Relaxed structures from a DFT study of As on Dy's site in Dy2O3 (Ia-3)

They can include metastable forms and reference structures, such as a clean host or a free molecule. Learned potentials proposed many of the starting structures, and made any amorphous part.

A periodic cell (AsDy63O96, charge +1, atomic moments summing to 0.9 μB), relaxed in r2SCAN:
160
Lattice="-10.5989 -10.5989 0 -10.5989 0 -10.5989 0 -10.5989 -10.5989" pbc="T T T"
As -21.167 -21.09 -21.085
O -12.065 -11.938 -20.185
O -14.844 -14.395 -19.841
O -17.286 -16.954 -19.717
Dy -13.583 -15.889 -18.554
Dy -12.902 -10.646 -18.54
Dy -15.894 -13.251 -18.215
Dy -10.546 -7.946 -18.194
O -17.265 -14.856 -17.404
O -14.512 -11.648 -17.405
O -9.215 -9.563 -17.381
O -16.949 -19.708 -17.292
O -14.849 -17.39 -17.276
O -11.634 -12.101 -17.284
O -19.704 -17.29 -16.956
O -14.398 -14.524 -16.951
O -12.088 -9.223 -17.025
Dy -13.248 -18.207 -15.903
Dy -15.891 -15.894 -15.901
Dy -18.544 -13.592 -15.907
Dy -13.244 -12.914 -15.896
Dy -15.902 -10.602 -15.892
Dy -10.597 -10.6 -15.892
Dy -7.938 -8.294 -15.884
O -17.388 -17.269 -14.857
O -9.11 -11.966 -14.854
O -14.392 -9.233 -14.864
O -14.393 -19.832 -14.848
O -12.097 -14.529 -14.85
O -11.642 -17.411 -14.513
O -16.94 -14.398 -14.532
O -14.842 -12.098 -14.532
O -9.554 -9.102 -14.527
O -11.644 -6.808 -14.537
O -14.522 -16.943 -14.406
O -19.826 -14.862 -14.42
O -9.231 -14.86 -14.391
O -11.966 -11.642 -14.41
O -6.666 -9.552 -14.404
Dy -15.891 -18.545 -13.592
Dy -10.597 -13.248 -13.587
Dy -18.202 -15.892 -13.257
Dy -13.581 -10.597 -13.25
Dy -12.91 -5.309 -13.258
Dy -12.908 -15.898 -13.249
Dy -8.289 -10.597 -13.245
Dy -2.98 -10.623 -13.246
Dy -10.648 -18.564 -12.888
Dy -5.311 -13.252 -12.912
Dy -15.883 -13.247 -12.917
Dy -10.592 -7.943 -12.904
O -9.223 -17.036 -12.09
O -14.519 -14.852 -12.099
O -20.063 -12.191 -12.051
O -17.246 -11.626 -12.105
O -6.667 -11.633 -12.088
O -11.962 -9.55 -12.097
O -9.22 -6.329 -12.088
O -11.966 -20.19 -12.035
O -11.634 -14.413 -11.971
O -9.549 -12.092 -11.971
O -14.845 -9.107 -11.968
O -4.228 -9.086 -11.965
O -6.341 -6.794 -11.973
O -11.654 -3.81 -11.985
O -12.105 -17.285 -11.635
O -17.385 -14.518 -11.649
O -6.804 -14.534 -11.646
O -14.392 -11.971 -11.644
O -3.816 -11.971 -11.649
O -9.093 -9.219 -11.642
O -12.081 -6.663 -11.638
Dy -18.541 -12.906 -10.659
Dy -7.948 -18.208 -10.551
Dy -15.889 -15.899 -10.602
Dy -10.599 -15.897 -10.6
Dy -13.243 -13.589 -10.599
Dy -7.946 -12.902 -10.598
Dy -15.882 -10.602 -10.599
Dy -10.591 -10.593 -10.597
Dy -5.298 -10.601 -10.598
Dy -13.236 -8.288 -10.6
Dy -2.656 -8.32 -10.617
Dy -7.942 -7.599 -10.594
Dy -10.592 -5.284 -10.611
Dy -13.244 -2.976 -10.63
O -9.102 -14.527 -9.563
O -12.088 -11.969 -9.556
O -17.374 -9.216 -9.565
O -14.398 -6.665 -9.558
O -3.786 -6.677 -9.561
O -6.772 -9.22 -9.549
O -9.103 -3.858 -9.534
O -0.768 -9.291 -9.357
O -9.384 -0.759 -9.31
O -9.56 -17.387 -9.218
O -14.858 -14.391 -9.233
O -17.012 -12.076 -9.217
O -6.334 -12.083 -9.229
O -11.632 -9.098 -9.225
O -9.55 -6.766 -9.226
O -11.964 -14.858 -9.111
O -9.219 -11.641 -9.099
O -14.515 -9.549 -9.102
O -3.86 -9.535 -9.105
O -6.663 -6.334 -9.097
O -11.962 -4.211 -9.097
Dy -10.597 -13.244 -8.293
Dy -15.877 -7.941 -8.298
Dy -5.289 -7.941 -8.288
Dy -10.612 -2.632 -8.332
Dy -12.899 -10.597 -7.95
Dy -18.198 -10.548 -7.957
Dy -2.99 -5.292 -7.952
Dy -8.291 -15.886 -7.95
Dy -7.603 -10.59 -7.942
Dy -8.291 -5.284 -7.943
Dy -10.589 -7.941 -7.607
Dy -5.316 -2.644 -7.615
O -14.532 -11.643 -6.804
O -9.223 -9.547 -6.774
O -1.361 -6.36 -6.822
O -11.966 -6.339 -6.797
O -6.678 -4.245 -6.788
O -9.551 -14.408 -6.679
O -11.637 -12.091 -6.67
O -6.338 -9.096 -6.662
O -4.248 -6.787 -6.676
O -9.567 -3.781 -6.68
O -6.785 -11.973 -6.354
O -3.816 -3.923 -6.354
O -6.817 -1.357 -6.355
O -12.087 -9.221 -6.345
O -9.095 -6.665 -6.336
Dy -13.252 -12.912 -5.31
Dy -10.605 -10.599 -5.297
Dy -7.947 -8.299 -5.278
Dy -2.649 -7.614 -5.316
Dy -10.596 -5.295 -5.301
Dy -5.303 -5.301 -5.298
Dy -0.008 -5.3 -5.306
Dy -7.953 -2.988 -5.295
Dy -5.295 -0.006 -5.3
O -9.091 -11.963 -4.275
O -1.509 -3.945 -4.274
O -6.792 -6.68 -4.246
O -9.542 -9.12 -3.851
O -6.356 -3.814 -3.922
O -4.257 -1.501 -3.931
O -11.974 -11.647 -3.81
O -6.679 -9.573 -3.789
O -3.926 -6.357 -3.812
Dy -10.602 -13.257 -2.998
Dy -5.296 -7.961 -2.99
Dy -8.329 -10.655 -2.638
Dy -7.616 -5.32 -2.647
O -3.931 -4.253 -1.507
O -6.356 -6.819 -1.361
O -9.319 -9.386 -0.758
Dy -5.294 -5.298 -0.012

A periodic cell (AsDy31O48), relaxed in r2SCAN:
80
Lattice="0 0 -10.5989 0 10.5989 0 10.5989 0 0" pbc="T T T"
Dy 2.644 2.979 -10.589
Dy 5.31 10.59 -10.598
As 10.525 0.076 -10.534
O 3.83 1.377 -9.558
O 6.807 3.924 -9.564
O 1.496 6.688 -9.559
O 9.081 9.232 -9.551
O 9.733 1.359 -9.336
O 1.039 3.81 -9.233
O 6.346 6.796 -9.241
O 4.256 9.124 -9.222
O 6.723 1.062 -9.104
O 3.925 4.249 -9.108
O 9.232 6.354 -9.119
O 1.323 9.635 -9.149
Dy 5.311 2.654 -8.295
Dy 0 7.979 -8.326
Dy 2.99 0.012 -7.965
Dy 2.304 5.309 -7.958
Dy 7.614 5.305 -7.962
Dy 8.291 10.562 -7.945
Dy 0.045 2.647 -7.609
Dy 5.294 7.947 -7.619
O 1.383 1.048 -6.78
O 9.237 4.238 -6.822
O 3.926 6.34 -6.806
O 6.676 9.549 -6.804
O 4.258 1.496 -6.674
O 6.351 3.807 -6.681
O 1.037 6.795 -6.69
O 9.557 9.095 -6.674
O 9.111 1.378 -6.406
O 1.495 3.909 -6.359
O 6.792 6.67 -6.356
O 3.802 9.227 -6.36
Dy 2.654 2.291 -5.281
Dy 7.953 2.981 -5.316
Dy 5.299 5.297 -5.306
Dy 10.595 5.292 -5.313
Dy 2.643 7.606 -5.313
Dy 7.949 8.279 -5.304
Dy 0.003 10.594 -5.301
Dy 5.29 10.591 -5.298
O 6.804 1.36 -4.263
O 3.803 3.923 -4.257
O 9.089 6.647 -4.276
O 1.491 9.231 -4.298
O 1.04 1.481 -3.9
O 9.555 3.781 -3.933
O 4.251 6.794 -3.934
O 6.347 9.095 -3.934
O 3.923 1.03 -3.797
O 6.671 4.241 -3.816
O 1.37 6.326 -3.828
O 9.224 9.553 -3.814
Dy 5.297 2.641 -2.998
Dy 0.006 7.938 -3.005
Dy 2.987 5.299 -2.653
Dy 8.291 5.284 -2.661
Dy 7.616 10.581 -2.653
Dy 2.271 10.561 -2.613
Dy 10.592 2.624 -2.286
Dy 5.295 7.949 -2.311
O 9.218 1.033 -1.465
O 1.375 4.23 -1.498
O 6.671 6.337 -1.51
O 1.17 8.971 -1.475
O 3.958 9.582 -1.494
O 6.364 1.508 -1.371
O 4.248 3.79 -1.375
O 9.547 6.78 -1.392
O 6.798 9.223 -1.053
O 1.413 1.323 -0.951
O 9.104 3.917 -1.039
O 3.808 6.671 -1.047
Dy 7.95 2.291 -0.022
Dy 0.005 5.311 -0.016
Dy 5.299 5.296 -0.01
Dy 7.955 7.607 -0.021
Dy 2.635 8.304 -0.021

A periodic cell (AsDy31O48, charge +2), relaxed in HSE06:
80
Lattice="0 0 -10.5989 0 10.5989 0 10.5989 0 0" pbc="T T T"
Dy 7.977 2.251 -10.562
Dy 2.641 2.978 -10.54
O 9.349 9.392 -9.871
O 3.841 1.379 -9.565
O 6.838 3.914 -9.563
O 1.499 6.735 -9.57
O 9.868 1.248 -9.395
O 1.205 9.869 -9.354
O 6.355 6.831 -9.253
O 1.035 3.842 -9.222
O 4.146 9.103 -9.242
O 6.734 1.03 -9.1
O 3.919 4.246 -9.099
O 9.239 6.45 -9.107
Dy 5.326 2.661 -8.289
Dy 0.039 7.979 -8.349
Dy 2.977 0.06 -7.959
Dy 7.62 5.328 -7.954
Dy 8.345 10.555 -7.982
Dy 2.311 5.327 -7.941
Dy 0.059 2.642 -7.622
Dy 5.272 7.952 -7.624
O 1.378 1.036 -6.76
O 9.248 4.241 -6.836
O 3.916 6.359 -6.786
O 6.683 9.562 -6.839
O 4.246 1.502 -6.681
O 6.358 3.815 -6.684
O 1.037 6.838 -6.687
O 9.569 9.099 -6.736
O 9.101 1.359 -6.454
O 1.501 3.92 -6.355
O 6.782 6.681 -6.361
O 3.765 9.25 -6.361
Dy 10.598 0.001 -5.301
Dy 2.66 2.311 -5.274
Dy 7.952 2.978 -5.328
Dy 5.298 5.298 -5.302
Dy 10.596 5.299 -5.303
Dy 2.647 7.621 -5.273
Dy 7.936 8.285 -5.332
Dy 5.296 10.598 -5.3
O 6.831 1.348 -4.245
O 3.813 3.917 -4.242
O 9.096 6.679 -4.247
O 1.493 9.239 -4.153
O 1.03 1.501 -3.866
O 9.56 3.761 -3.917
O 4.24 6.782 -3.92
O 6.352 9.096 -3.922
O 3.913 1.039 -3.762
O 6.68 4.241 -3.818
O 1.347 6.356 -3.771
O 9.218 9.561 -3.844
Dy 5.327 2.648 -2.981
Dy 10.54 7.957 -2.979
Dy 8.285 5.269 -2.663
Dy 2.251 0.038 -2.624
Dy 2.977 5.274 -2.648
Dy 7.62 10.539 -2.643
Dy 10.554 2.62 -2.255
Dy 5.268 7.938 -2.315
O 1.358 4.147 -1.498
O 6.678 6.353 -1.505
O 3.863 9.57 -1.502
O 6.448 1.495 -1.362
O 4.239 3.765 -1.352
O 9.56 6.757 -1.382
O 9.391 0.73 -1.251
O 0.729 9.351 -1.208
O 9.098 3.864 -1.031
O 3.76 6.684 -1.04
O 6.756 9.218 -1.04
O 1.247 1.206 -0.733
Dy 7.956 7.621 -0.061
As 10.597 0 -0.003
Dy 0 5.3 -0.003
Dy 5.298 5.298 -0.004
Dy 2.618 8.345 -0.045
Dy 5.3 10.597 -0.002

A periodic cell (AsDy31O48, charge +1, net moment 1 μB), relaxed in HSE06:
80
Lattice="0 0 -10.5989 0 10.5989 0 10.5989 0 0" pbc="T T T"
Dy 7.962 2.27 -10.595
Dy 2.639 2.98 -10.562
As 10.573 0.062 -10.535
O 9.211 9.331 -9.706
O 3.834 1.382 -9.567
O 6.823 3.923 -9.565
O 1.499 6.724 -9.562
O 9.829 1.296 -9.375
O 6.351 6.819 -9.256
O 1.226 9.806 -9.287
O 1.031 3.83 -9.229
O 4.188 9.116 -9.236
O 6.732 1.051 -9.101
O 3.918 4.249 -9.108
O 9.239 6.407 -9.113
Dy 5.316 2.659 -8.296
Dy 0.015 7.986 -8.349
Dy 2.983 0.045 -7.969
Dy 2.305 5.322 -7.952
Dy 7.616 5.323 -7.961
Dy 8.314 10.553 -7.964
Dy 0.054 2.647 -7.611
Dy 5.279 7.952 -7.63
O 1.379 1.04 -6.771
O 9.241 4.239 -6.836
O 3.921 6.35 -6.804
O 6.676 9.555 -6.829
O 4.248 1.499 -6.681
O 6.354 3.81 -6.687
O 1.031 6.823 -6.695
O 9.564 9.095 -6.708
O 9.102 1.37 -6.439
O 1.499 3.917 -6.358
O 6.784 6.676 -6.364
O 3.777 9.239 -6.371
Dy 10.594 0.002 -5.301
Dy 2.652 2.298 -5.274
Dy 7.95 2.978 -5.324
Dy 5.296 5.298 -5.308
Dy 10.591 5.299 -5.311
Dy 2.643 7.611 -5.299
Dy 7.944 8.28 -5.32
Dy 5.29 10.589 -5.299
O 6.818 1.351 -4.257
O 3.806 3.918 -4.254
O 9.082 6.655 -4.269
O 1.496 9.24 -4.249
O 1.034 1.49 -3.872
O 9.557 3.765 -3.927
O 4.244 6.79 -3.933
O 6.35 9.092 -3.932
O 3.916 1.032 -3.78
O 6.672 4.24 -3.82
O 1.359 6.337 -3.803
O 9.223 9.556 -3.831
Dy 5.311 2.641 -2.991
Dy 10.584 7.952 -2.993
Dy 2.98 5.282 -2.656
Dy 8.285 5.276 -2.664
Dy 2.245 10.583 -2.614
Dy 7.624 10.564 -2.647
Dy 10.558 2.616 -2.269
Dy 5.282 7.944 -2.318
O 1.364 4.178 -1.503
O 6.672 6.346 -1.513
O 3.922 9.581 -1.508
O 9.299 0.895 -1.353
O 6.402 1.504 -1.366
O 4.238 3.771 -1.365
O 9.55 6.766 -1.393
O 1.004 9.109 -1.377
O 3.779 6.674 -1.052
O 9.099 3.894 -1.031
O 6.778 9.223 -1.049
O 1.297 1.237 -0.796
Dy 2.622 8.326 -0.059
Dy 0.005 5.313 -0.017
Dy 5.298 5.298 -0.015
Dy 7.96 7.621 -0.048
Dy 5.303 10.592 -0.001

A periodic cell (AsDy31O48), relaxed in HSE06:
80
Lattice="0 0 -10.5989 0 10.5989 0 10.5989 0 0" pbc="T T T"
Dy 2.656 2.979 -10.553
Dy 0.018 5.288 -10.589
Dy 7.954 7.61 -10.581
O 3.817 1.358 -9.556
O 6.798 3.908 -9.575
O 1.507 6.727 -9.545
O 8.983 9.11 -9.401
O 1.317 9.743 -9.343
O 1.077 3.826 -9.204
O 6.336 6.769 -9.231
O 4.21 9.07 -9.222
O 6.653 1.008 -9.116
O 9.448 1.637 -9.136
O 3.925 4.237 -9.109
O 9.26 6.304 -9.08
Dy 5.335 2.635 -8.306
Dy 10.56 7.976 -8.327
Dy 2.994 0.027 -7.954
Dy 8.333 0.034 -7.986
Dy 7.62 5.264 -7.959
Dy 2.318 5.321 -7.939
Dy 10.589 2.648 -7.606
Dy 5.325 7.945 -7.611
O 1.384 1.026 -6.79
O 9.236 4.262 -6.77
O 3.948 6.347 -6.791
O 6.689 9.558 -6.805
O 4.245 1.482 -6.7
O 6.354 3.781 -6.669
O 1.05 6.822 -6.674
O 9.622 9.117 -6.643
O 6.821 6.66 -6.353
O 3.793 9.23 -6.358
O 9.143 1.374 -6.27
O 1.525 3.952 -6.328
Dy 0.006 0.009 -5.273
Dy 2.666 2.321 -5.311
Dy 7.966 2.987 -5.284
Dy 0.01 5.311 -5.305
Dy 5.321 5.291 -5.301
Dy 2.66 7.606 -5.295
Dy 7.969 8.3 -5.323
Dy 5.325 10.595 -5.325
O 6.786 1.365 -4.269
O 3.822 3.918 -4.257
O 9.121 6.689 -4.242
O 1.531 9.22 -4.188
O 6.339 9.078 -3.963
O 1.108 1.504 -3.884
O 9.579 3.821 -3.919
O 4.255 6.774 -3.932
O 3.943 1.036 -3.816
O 6.69 4.254 -3.789
O 1.372 6.349 -3.778
O 9.235 9.538 -3.802
Dy 5.318 2.638 -2.991
Dy 10.571 7.943 -2.988
Dy 2.364 0.003 -2.685
Dy 7.608 0.001 -2.652
Dy 2.993 5.265 -2.654
Dy 8.305 5.309 -2.639
Dy 10.572 2.656 -2.322
Dy 5.329 7.925 -2.335
O 9.127 1.21 -1.695
O 1.403 4.195 -1.467
O 6.671 6.323 -1.508
O 3.926 9.513 -1.517
O 6.29 1.457 -1.375
O 4.244 3.771 -1.365
O 9.588 6.816 -1.351
O 1.003 9.2 -1.298
O 3.806 6.649 -1.057
O 6.794 9.201 -1.056
O 9.116 3.973 -1.027
O 1.44 1.173 -0.872
As 0.322 10.477 -0.133
Dy 8.003 2.273 -0.024
Dy 5.321 5.268 -0.013
Dy 2.714 8.256 -0.018
Dy 5.325 10.579 -0.004

A periodic cell (AsDy31O48, charge -1, net moment 1 μB), relaxed in HSE06:
80
Lattice="0 0 -10.5989 0 10.5989 0 10.5989 0 0" pbc="T T T"
Dy 2.65 2.997 -10.575
Dy 7.962 7.632 -10.584
Dy 5.317 10.591 -10.59
As 0.368 0.371 -10.229
O 3.825 1.381 -9.554
O 6.802 3.922 -9.563
O 1.499 6.682 -9.54
O 8.952 9.13 -9.371
O 9.56 1.499 -9.245
O 1.045 3.825 -9.218
O 6.335 6.787 -9.23
O 4.258 9.119 -9.21
O 6.684 1.06 -9.1
O 3.928 4.259 -9.097
O 9.236 6.301 -9.103
O 1.358 9.554 -9.096
Dy 5.316 2.653 -8.295
Dy 10.55 7.97 -8.308
Dy 7.611 5.293 -7.959
Dy 2.996 0.024 -7.949
Dy 2.304 5.316 -7.946
Dy 8.272 10.586 -7.946
Dy 0.025 2.65 -7.602
Dy 5.31 7.957 -7.611
O 1.381 1.046 -6.773
O 9.23 4.249 -6.799
O 3.934 6.349 -6.799
O 6.665 9.56 -6.781
O 4.259 1.502 -6.67
O 6.349 3.8 -6.665
O 1.036 6.802 -6.677
O 9.575 9.105 -6.626
O 9.118 1.389 -6.343
O 1.501 3.928 -6.34
O 6.803 6.668 -6.345
O 3.8 9.23 -6.35
Dy 10.591 0.009 -5.281
Dy 2.653 2.304 -5.283
Dy 7.956 2.989 -5.289
Dy 5.303 5.303 -5.296
Dy 10.591 5.314 -5.307
Dy 2.64 7.612 -5.306
Dy 7.958 8.291 -5.29
Dy 5.292 10.591 -5.285
O 6.787 1.369 -4.264
O 9.09 6.662 -4.259
O 1.497 9.237 -4.297
O 3.8 3.935 -4.25
O 1.059 1.499 -3.916
O 9.559 3.818 -3.934
O 4.253 6.804 -3.931
O 6.339 9.09 -3.937
O 3.922 1.036 -3.797
O 6.667 4.254 -3.796
O 1.369 6.336 -3.812
O 9.227 9.55 -3.791
Dy 5.293 2.64 -2.988
Dy 0.015 7.963 -2.967
Dy 7.631 0.015 -2.637
Dy 2.988 5.31 -2.642
Dy 8.29 5.309 -2.64
Dy 2.29 10.551 -2.628
Dy 10.585 2.653 -2.327
Dy 5.308 7.959 -2.308
O 9.13 1.227 -1.647
O 1.389 4.258 -1.481
O 6.661 6.34 -1.509
O 1.227 8.952 -1.468
O 3.972 9.576 -1.494
O 6.302 1.497 -1.363
O 4.249 3.8 -1.369
O 9.55 6.808 -1.371
O 1.497 1.358 -1.041
O 9.104 3.973 -1.024
O 3.818 6.666 -1.039
O 6.807 9.228 -1.049
Dy 7.969 2.291 -0.05
Dy 0.009 5.318 -0.008
Dy 5.314 5.292 -0.008
Dy 2.652 8.273 -0.012

A periodic cell (AsDy31O48, charge -2), relaxed in HSE06:
80
Lattice="0 0 -10.5989 0 10.5989 0 10.5989 0 0" pbc="T T T"
Dy 7.946 7.617 -10.585
Dy 2.647 8.276 -10.597
Dy 5.333 10.585 -10.592
Dy 2.607 2.965 -10.528
As 0.559 0.562 -10.038
O 3.894 1.395 -9.57
O 6.802 3.917 -9.573
O 1.494 6.686 -9.546
O 8.869 9.081 -9.321
O 9.493 1.561 -9.209
O 1.029 3.895 -9.204
O 6.319 6.772 -9.23
O 4.274 9.132 -9.213
O 6.688 1.054 -9.105
O 3.929 4.257 -9.078
O 9.225 6.29 -9.113
O 1.397 9.484 -9.03
Dy 5.331 2.649 -8.299
Dy 10.534 7.979 -8.314
Dy 8.275 0 -7.952
Dy 2.964 0.071 -7.992
Dy 2.3 5.331 -7.95
Dy 7.617 5.28 -7.964
Dy 0.072 2.607 -7.634
Dy 5.306 7.97 -7.617
O 9.237 4.238 -6.808
O 3.939 6.357 -6.798
O 6.662 9.568 -6.779
O 1.395 1.03 -6.704
O 4.257 1.522 -6.669
O 6.356 3.802 -6.66
O 1.026 6.801 -6.681
O 9.573 9.104 -6.616
O 6.802 6.666 -6.352
O 3.791 9.237 -6.361
O 9.132 1.387 -6.328
O 1.521 3.929 -6.343
Dy 10.585 0.007 -5.266
Dy 2.649 2.301 -5.267
Dy 7.969 2.982 -5.293
Dy 5.303 5.304 -5.296
Dy 10.59 5.299 -5.325
Dy 2.635 7.618 -5.32
Dy 7.953 8.289 -5.296
Dy 5.273 10.591 -5.3
O 6.772 1.369 -4.28
O 9.082 6.648 -4.278
O 1.487 9.226 -4.308
O 3.801 3.94 -4.242
O 6.321 9.082 -3.951
O 1.053 1.494 -3.912
O 9.566 3.82 -3.938
O 4.246 6.803 -3.934
O 3.917 1.026 -3.796
O 6.665 4.247 -3.797
O 1.368 6.319 -3.828
O 9.214 9.532 -3.787
Dy 5.279 2.636 -2.981
Dy 0.014 7.946 -2.981
Dy 7.617 0.014 -2.653
Dy 2.982 5.307 -2.629
Dy 8.288 5.303 -2.646
Dy 2.284 10.535 -2.618
Dy -0.001 2.648 -2.324
Dy 5.301 7.954 -2.31
O 9.081 1.277 -1.729
O 1.386 4.273 -1.468
O 6.646 6.322 -1.518
O 1.277 8.869 -1.517
O 3.981 9.574 -1.494
O 6.291 1.488 -1.374
O 4.237 3.791 -1.362
O 9.531 6.812 -1.386
O 1.559 1.395 -1.109
O 6.812 9.214 -1.068
O 9.104 3.982 -1.026
O 3.82 6.662 -1.031
Dy 7.979 2.285 -0.066
Dy 0.006 5.333 -0.015
Dy 5.298 5.274 -0.008

A periodic cell (AsDy31O48, charge +2), relaxed in DD-RSH-CAM:
80
Lattice="0 0 -10.5989 0 10.5989 0 10.5989 0 0" pbc="T T T"
Dy 7.984 2.248 -10.561
Dy 2.638 2.971 -10.539
O 9.361 9.4 -9.88
O 3.846 1.381 -9.561
O 6.835 3.91 -9.563
O 1.495 6.738 -9.569
O 9.878 1.236 -9.403
O 1.197 9.879 -9.365
O 6.36 6.829 -9.253
O 1.04 3.847 -9.22
O 4.143 9.108 -9.24
O 6.737 1.031 -9.105
O 3.917 4.243 -9.103
O 9.237 6.456 -9.11
Dy 0.039 7.985 -8.353
Dy 5.329 2.661 -8.286
Dy 2.971 0.062 -7.962
Dy 7.622 5.324 -7.956
Dy 8.35 10.56 -7.987
Dy 2.314 5.33 -7.939
Dy 0.061 2.639 -7.63
Dy 5.272 7.952 -7.625
O 1.38 1.04 -6.753
O 9.25 4.238 -6.831
O 3.916 6.362 -6.782
O 6.687 9.559 -6.84
O 4.241 1.498 -6.683
O 6.361 3.819 -6.684
O 1.036 6.836 -6.69
O 9.564 9.101 -6.741
O 9.107 1.36 -6.458
O 1.497 3.918 -6.358
O 6.78 6.681 -6.366
O 3.769 9.251 -6.363
Dy 5.299 0 -5.303
Dy 2.661 2.315 -5.271
Dy 7.952 2.975 -5.329
Dy -0.001 5.299 -5.301
Dy 5.299 5.3 -5.301
Dy 2.643 7.623 -5.277
Dy 7.935 8.284 -5.332
Dy 10.598 10.597 -5.303
O 6.828 1.348 -4.24
O 3.818 3.917 -4.239
O 9.099 6.68 -4.246
O 1.49 9.238 -4.145
O 1.031 1.496 -3.864
O 9.559 3.761 -3.913
O 4.234 6.781 -3.92
O 6.354 9.101 -3.921
O 9.216 9.559 -3.85
O 3.91 1.037 -3.765
O 6.68 4.235 -3.821
O 1.347 6.361 -3.772
Dy 5.323 2.645 -2.978
Dy 10.534 7.96 -2.975
Dy 8.283 5.269 -2.665
Dy 2.247 0.04 -2.616
Dy 2.975 5.272 -2.648
Dy 7.625 10.535 -2.641
Dy 10.559 2.614 -2.251
Dy 5.269 7.937 -2.317
O 1.359 4.143 -1.493
O 6.679 6.355 -1.501
O 3.859 9.565 -1.5
O 6.455 1.491 -1.363
O 9.558 6.75 -1.384
O 4.237 3.77 -1.35
O 9.399 0.721 -1.239
O 0.719 9.362 -1.201
O 9.101 3.86 -1.036
O 3.76 6.688 -1.041
O 6.75 9.217 -1.042
O 1.234 1.198 -0.723
Dy 7.959 7.626 -0.066
Dy 5.297 0 -0.003
As 10.597 0 -0.002
Dy 5.298 5.3 -0.002
Dy 10.597 5.298 -0.002
Dy 2.613 8.351 -0.041

A periodic cell (AsDy31O48, charge +1, net moment 1 μB), relaxed in DD-RSH-CAM:
80
Lattice="0 0 -10.5989 0 10.5989 0 10.5989 0 0" pbc="T T T"
Dy 2.643 2.985 -10.552
As 0.007 0.128 -10.471
O 3.837 1.386 -9.564
O 6.811 3.927 -9.564
O 9.165 9.308 -9.627
O 1.491 6.737 -9.549
O 9.85 1.297 -9.372
O 6.348 6.819 -9.254
O 1.184 9.87 -9.341
O 1.033 3.838 -9.228
O 4.185 9.137 -9.222
O 6.739 1.068 -9.102
O 3.907 4.246 -9.12
O 9.239 6.401 -9.111
Dy 5.319 2.667 -8.293
Dy 10.59 7.986 -8.349
Dy 2.986 0.057 -7.961
Dy 7.613 5.319 -7.962
Dy 2.298 5.326 -7.949
Dy 8.296 10.554 -7.947
Dy 0.056 2.659 -7.605
Dy 5.277 7.952 -7.628
O 1.377 1.044 -6.764
O 9.236 4.238 -6.831
O 3.919 6.348 -6.806
O 6.674 9.552 -6.82
O 4.242 1.492 -6.688
O 6.349 3.816 -6.685
O 1.026 6.817 -6.699
O 9.56 9.099 -6.693
O 9.109 1.382 -6.438
O 1.493 3.909 -6.357
O 6.778 6.677 -6.368
O 3.782 9.239 -6.375
Dy 10.589 -0.001 -5.296
Dy 2.655 2.292 -5.263
Dy 7.941 2.981 -5.324
Dy 5.296 5.301 -5.306
Dy 10.586 5.298 -5.315
Dy 2.642 7.609 -5.309
Dy 7.941 8.275 -5.312
Dy 5.288 10.587 -5.293
O 6.813 1.354 -4.257
O 3.805 3.918 -4.252
O 9.076 6.642 -4.281
O 1.492 9.241 -4.29
O 9.55 3.763 -3.925
O 4.241 6.788 -3.933
O 6.354 9.096 -3.935
O 3.916 1.025 -3.789
O 1.044 1.476 -3.849
O 6.667 4.237 -3.819
O 1.362 6.32 -3.824
O 9.223 9.553 -3.823
Dy 5.301 2.636 -2.994
Dy 10.596 7.934 -3.008
Dy 2.979 5.284 -2.66
Dy 8.279 5.285 -2.666
Dy 2.255 10.536 -2.627
Dy 7.627 10.572 -2.641
Dy 10.546 2.625 -2.276
Dy 5.295 7.947 -2.327
O 1.371 4.164 -1.493
O 6.673 6.35 -1.51
O 1.171 8.958 -1.49
O 3.956 9.588 -1.502
O 9.259 0.974 -1.386
O 6.386 1.511 -1.365
O 4.234 3.775 -1.365
O 9.545 6.772 -1.396
O 3.801 6.666 -1.056
O 6.785 9.225 -1.051
O 9.098 3.915 -1.031
O 1.246 1.189 -0.733
Dy 2.653 8.293 -0.07
Dy 7.951 2.28 -0.012
Dy 0.003 5.319 -0.021
Dy 5.307 5.297 -0.017
Dy 7.963 7.63 -0.04
Dy 5.312 10.592 -0.001
